Relaxed structures: Ta3Ru

One point defect at a time was put into Ta3Ru: Ta vacancy; N interstitial. The perfect cell has 32 atoms. Its lattice was held, and the atoms relaxed.

A neutral Ta vacancy in Ta3Ru (Pm-3n), 32-atom cell, relaxed in r2SCAN:
{"group": "I-4m2", "cell": {"a": 10.267, "c": 10.267}, "sites": [["Ru", "8i", 0, 0.25, 0.6259], ["Ru", "8i", 0, 0.2532, 0.1233], ["Ta", "2a", 0, 0, 0], ["Ta", "2b", 0, 0, 0.5], ["Ta", "2c", 0, 0.5, 0.25], ["Ta", "4e", 0, 0, 0.2492], ["Ta", "4f", 0, 0.5, 0.5284], ["Ta", "16j", 0.1242, 0.2548, 0.3765], ["Ta", "16j", 0.1262, 0.2475, 0.8736]]}

A neutral Ta vacancy in Ta3Ru (Pm-3n), 32-atom cell, relaxed in PBEsol:
{"group": "I-4m2", "cell": {"a": 10.211, "c": 10.211}, "sites": [["Ru", "8i", 0, 0.247, 0.3733], ["Ru", "8i", 0, 0.2506, 0.8758], ["Ta", "2b", 0, 0, 0.5], ["Ta", "2c", 0, 0.5, 0.25], ["Ta", "2d", 0, 0.5, 0.75], ["Ta", "4e", 0, 0, 0.2219], ["Ta", "4f", 0, 0.5, 0.0008], ["Ta", "16j", 0.1242, 0.2455, 0.6263], ["Ta", "16j", 0.1261, 0.252, 0.1236]]}

A neutral N interstitial in Ta3Ru (Pm-3n), 32-atom cell, relaxed in r2SCAN:
33
Lattice="-5.1335 5.1335 -5.1335 -5.1335 -5.1335 5.1335 5.1335 5.1335 5.1335" pbc="T T T"
Ta -3.801 5.088 -2.551
Ta -5.125 2.601 -1.227
Ru -5.077 -0.012 0.039
Ta -7.643 1.229 -0.024
Ta -2.534 3.808 0.006
Ru -5.084 5.122 0.016
Ta -2.507 6.378 0.018
Ta -2.574 1.244 0.085
Ta -0.094 2.223 1.184
Ta -5.12 2.538 1.325
Ta 0.062 7.668 1.312
N 0.828 3.811 1.817
Ru -7.605 -2.511 2.584
Ta -1.262 -0.112 2.636
Ta -6.367 -0.012 2.589
Ta -3.814 -0.049 2.631
Ru -2.528 2.501 2.588
Ru -7.663 2.562 2.601
Ta -3.745 5.061 2.567
Ta -1.169 5.113 2.571
Ru -2.505 7.634 2.595
Ta 1.461 5.4 2.739
Ta -5.097 -2.614 3.786
Ta 0.074 2.509 3.813
Ta -5.078 2.501 3.878
Ta -2.48 3.811 5.124
Ru -5.073 5 5.116
Ta -2.603 -1.322 5.247
Ru -5.09 -0.073 5.174
Ta -2.465 1.26 5.154
Ta 2.639 3.815 5.179
Ta 0.078 2.562 6.39
Ta -1.142 -0.03 7.741

A neutral N interstitial in Ta3Ru (Pm-3n), 32-atom cell, relaxed in PBEsol:
33
Lattice="-5.1056 5.1056 -5.1056 -5.1056 -5.1056 5.1056 5.1056 5.1056 5.1056" pbc="T T T"
Ta -3.782 5.065 -2.535
Ru -2.519 7.655 -2.517
Ta -5.097 2.589 -1.221
Ru -5.052 -0.014 0.042
Ta -7.601 1.222 -0.022
Ta -2.518 3.788 0.008
Ru 0.041 5.031 0.043
Ru -5.057 5.096 0.017
Ta -2.496 6.343 0.021
Ta -2.562 1.238 0.087
Ta -0.101 2.208 1.18
Ta -5.094 2.525 1.318
Ta 0.059 7.622 1.307
N 0.86 3.791 1.77
Ru -7.562 -2.494 2.57
Ta -1.255 -0.113 2.621
Ta -6.335 -0.01 2.575
Ta -3.793 -0.049 2.619
Ru -2.518 2.49 2.577
Ta -3.721 5.032 2.553
Ta -1.159 5.082 2.561
Ru -2.493 7.591 2.581
Ta 1.45 5.373 2.731
Ta -5.068 -2.602 3.767
Ta 0.07 2.499 3.789
Ta -5.051 2.485 3.86
Ta -2.453 1.253 5.125
Ta -2.469 3.791 5.1
Ta 2.622 3.793 5.148
Ru -5.046 4.969 5.086
Ta -2.591 -1.315 5.221
Ta 0.078 2.549 6.351
Ta -1.137 -0.028 7.699
